Relaxed structures: CaMo2O4

A uniaxial stress strained CaMo2O4 along [100]. Positive strain is tensile. Indices refer to the conventional cell of the ordered crystal (I41/amd). The atoms and the rest of the lattice relaxed, so that the only stress is the imposed one.

CaMo2O4 (I41/amd), spin-polarized, relaxed in SOGGA11 (VASP):
{"group": "I4_1/amd", "origin": 2, "cell": {"a": 6.813, "c": 7.025}, "sites": [["Ca", "4a", 0, 0.25, 0.875], ["Mo", "8d", 0, 0, 0.5], ["O", "16h", 0, 0.0705, 0.2067]]}

CaMo2O4 (I41/amd), +1.2% uniaxial strain along [100], spin-polarized, relaxed in HSE06 (our DFT code):
{"group": "Imma", "cell": {"a": 6.787, "b": 6.897, "c": 7.298}, "sites": [["Ca", "4e", 0, 0.25, 0.3705], ["Mo", "4a", 0, 0, 0], ["Mo", "4d", 0.25, 0.25, 0.75], ["O", "8h", 0, 0.0655, 0.7165], ["O", "8i", 0.1846, 0.25, 0.0343]]}

CaMo2O4 (I41/amd), +1.2% uniaxial strain along [100], spin-polarized, relaxed in PBEsol (our DFT code):
{"group": "Imma", "cell": {"a": 6.758, "b": 6.86, "c": 6.897}, "sites": [["Ca", "4e", 0, 0.25, 0.3721], ["Mo", "4a", 0, 0, 0], ["Mo", "4d", 0.25, 0.25, 0.75], ["O", "8h", 0, 0.0701, 0.7013], ["O", "8i", 0.1801, 0.25, 0.0483]]}

CaMo2O4 (I41/amd), +1.2% uniaxial strain along [100], spin-polarized, relaxed in r2SCAN (our DFT code):
{"group": "Imma", "cell": {"a": 6.821, "b": 6.93, "c": 7.152}, "sites": [["Ca", "4e", 0, 0.25, 0.3712], ["Mo", "4a", 0, 0, 0], ["Mo", "4d", 0.25, 0.25, 0.75], ["O", "8h", 0, 0.0672, 0.7097], ["O", "8i", 0.1829, 0.25, 0.0404]]}

CaMo2O4 (I41/amd), +1.2% uniaxial strain along [100], spin-polarized, relaxed in SOGGA11 (VASP):
{"group": "Imma", "cell": {"a": 6.793, "b": 6.893, "c": 7.007}, "sites": [["Ca", "4e", 0, 0.25, 0.3716], ["Mo", "4a", 0, 0, 0], ["Mo", "4d", 0.25, 0.25, 0.75], ["O", "8h", 0, 0.0714, 0.7063], ["O", "8i", 0.1792, 0.25, 0.0433]]}

CaMo2O4 (I41/amd), +2.4% uniaxial strain along [100], spin-polarized, relaxed in HSE06 (our DFT code):
{"group": "Imma", "cell": {"a": 6.759, "b": 6.978, "c": 7.276}, "sites": [["Ca", "4e", 0, 0.25, 0.6335], ["Mo", "4a", 0, 0, 0], ["Mo", "4c", 0.25, 0.25, 0.25], ["O", "8h", 0, 0.0661, 0.2838], ["O", "8i", 0.1842, 0.25, 0.9651]]}

CaMo2O4 (I41/amd), +2.4% uniaxial strain along [100], spin-polarized, relaxed in PBEsol (our DFT code):
{"group": "Imma", "cell": {"a": 6.735, "b": 6.942, "c": 6.886}, "sites": [["Ca", "4e", 0, 0.25, 0.369], ["Mo", "4a", 0, 0, 0], ["Mo", "4d", 0.25, 0.25, 0.75], ["O", "8h", 0, 0.0709, 0.7011], ["O", "8i", 0.1797, 0.25, 0.048]]}

CaMo2O4 (I41/amd), +2.4% uniaxial strain along [100], spin-polarized, relaxed in r2SCAN (our DFT code):
{"group": "Imma", "cell": {"a": 6.797, "b": 7.012, "c": 7.13}, "sites": [["Ca", "4e", 0, 0.25, 0.368], ["Mo", "4a", 0, 0, 0], ["Mo", "4d", 0.25, 0.25, 0.75], ["O", "8h", 0, 0.0679, 0.7094], ["O", "8i", 0.1824, 0.25, 0.0409]]}

CaMo2O4 (I41/amd), +2.4% uniaxial strain along [100], spin-polarized, relaxed in SOGGA11 (VASP):
{"group": "Imma", "cell": {"a": 6.774, "b": 6.975, "c": 6.994}, "sites": [["Ca", "4e", 0, 0.25, 0.6314], ["Mo", "4a", 0, 0, 0], ["Mo", "4c", 0.25, 0.25, 0.25], ["O", "8h", 0, 0.0723, 0.2938], ["O", "8i", 0.179, 0.25, 0.9568]]}

CaMo2O4 (I41/amd), +3.6% uniaxial strain along [100], spin-polarized, relaxed in HSE06 (our DFT code):
{"group": "Imma", "cell": {"a": 6.737, "b": 7.06, "c": 7.247}, "sites": [["Ca", "4e", 0, 0.25, 0.3634], ["Mo", "4a", 0, 0, 0], ["Mo", "4d", 0.25, 0.25, 0.75], ["O", "8h", 0, 0.0669, 0.7157], ["O", "8i", 0.1836, 0.25, 0.0358]]}

CaMo2O4 (I41/amd), +3.6% uniaxial strain along [100], spin-polarized, relaxed in PBEsol (our DFT code):
{"group": "Imma", "cell": {"a": 6.716, "b": 7.023, "c": 6.876}, "sites": [["Ca", "4e", 0, 0.25, 0.6333], ["Mo", "4a", 0, 0, 0], ["Mo", "4c", 0.25, 0.25, 0.25], ["O", "8h", 0, 0.0718, 0.299], ["O", "8i", 0.1794, 0.25, 0.9523]]}

CaMo2O4 (I41/amd), +3.6% uniaxial strain along [100], spin-polarized, relaxed in r2SCAN (our DFT code):
{"group": "Imma", "cell": {"a": 6.774, "b": 7.094, "c": 7.117}, "sites": [["Ca", "4e", 0, 0.25, 0.6348], ["Mo", "4a", 0, 0, 0], ["Mo", "4c", 0.25, 0.25, 0.25], ["O", "8h", 0, 0.0685, 0.2907], ["O", "8i", 0.182, 0.25, 0.9589]]}

CaMo2O4 (I41/amd), +3.6% uniaxial strain along [100], spin-polarized, relaxed in SOGGA11 (VASP):
{"group": "Imma", "cell": {"a": 6.754, "b": 7.057, "c": 6.984}, "sites": [["Ca", "4e", 0, 0.25, 0.634], ["Mo", "4a", 0, 0, 0], ["Mo", "4c", 0.25, 0.25, 0.25], ["O", "8h", 0, 0.073, 0.2937], ["O", "8i", 0.1789, 0.25, 0.9569]]}

CaMo2O4 (I41/amd), +3.6% uniaxial strain along [100], other dimensions held, spin-polarized, relaxed in HSE06 (our DFT code):
{"group": "Imma", "cell": {"a": 6.812, "b": 7.06, "c": 7.335}, "sites": [["Ca", "4e", 0, 0.25, 0.3654], ["Mo", "4a", 0, 0, 0], ["Mo", "4d", 0.25, 0.25, 0.75], ["O", "8h", 0, 0.0668, 0.7187], ["O", "8i", 0.1838, 0.25, 0.0332]]}

CaMo2O4 (I41/amd), +3.6% uniaxial strain along [100], other dimensions held, spin-polarized, relaxed in PBEsol (our DFT code):
{"group": "Imma", "cell": {"a": 6.779, "b": 7.023, "c": 6.915}, "sites": [["Ca", "4e", 0, 0.25, 0.6319], ["Mo", "4a", 0, 0, 0], ["Mo", "4c", 0.25, 0.25, 0.25], ["O", "8h", 0, 0.0719, 0.2974], ["O", "8i", 0.1791, 0.25, 0.9533]]}

CaMo2O4 (I41/amd), +3.6% uniaxial strain along [100], other dimensions held, spin-polarized, relaxed in r2SCAN (our DFT code):
{"group": "Imma", "cell": {"a": 6.848, "b": 7.094, "c": 7.175}, "sites": [["Ca", "4e", 0, 0.25, 0.6331], ["Mo", "4a", 0, 0, 0], ["Mo", "4c", 0.25, 0.25, 0.25], ["O", "8h", 0, 0.0687, 0.2887], ["O", "8i", 0.1819, 0.25, 0.9606]]}

CaMo2O4 (I41/amd), +3.6% uniaxial strain along [100], other dimensions held, spin-polarized, relaxed in SOGGA11 (VASP):
{"group": "Imma", "cell": {"a": 6.817, "b": 7.057, "c": 7.023}, "sites": [["Ca", "4e", 0, 0.25, 0.6328], ["Mo", "4a", 0, 0, 0], ["Mo", "4c", 0.25, 0.25, 0.25], ["O", "8h", 0, 0.0732, 0.2925], ["O", "8i", 0.1788, 0.25, 0.9581]]}
